Relaxed structures: CuGaClBr3

In CuGaClBr3, every Cu atom was replaced by Ag or Au. Each began in the structure of CuGaClBr3, and the atoms and the lattice relaxed within its symmetry.

CuGaClBr3 (P1), relaxed in r2SCAN (VASP):
6
Lattice="5.6965 0.0205 -0.017 0.0108 5.757 -0.0013 -2.7539 -2.8697 5.2629" pbc="T T T"
Cu 0.016 5.755 -0.001
Br 4.322 4.272 1.317
Br 1.373 1.508 1.352
Ga 0.009 2.897 2.668
Br 1.373 -1.474 3.979
Cl -1.285 1.641 3.955

AgGaClBr3 (P1), relaxed in r2SCAN (VASP):
6
Lattice="5.9828 0.0863 -0.0303 0.0776 6.0386 0.0204 -2.9365 -3.0228 5.3469" pbc="T T T"
Ag -0.027 0.028 0.062
Br 4.528 4.334 1.346
Br 1.521 1.755 1.429
Ga 0.046 3.042 2.719
Br 1.222 -1.469 3.957
Cl -1.129 1.697 4.003

AuGaClBr3 (P1), relaxed in r2SCAN (VASP):
6
Lattice="5.7956 0.0109 -0.0411 0.0187 6.4508 0.0272 -2.8209 -3.1811 5.4692" pbc="T T T"
Au -0.01 0.032 1.079
Br 4.388 4.515 1.13
Br 1.423 1.991 1.203
Ga 0.002 3.258 2.699
Cl -1.235 1.921 3.836
Br 1.303 -1.748 3.872
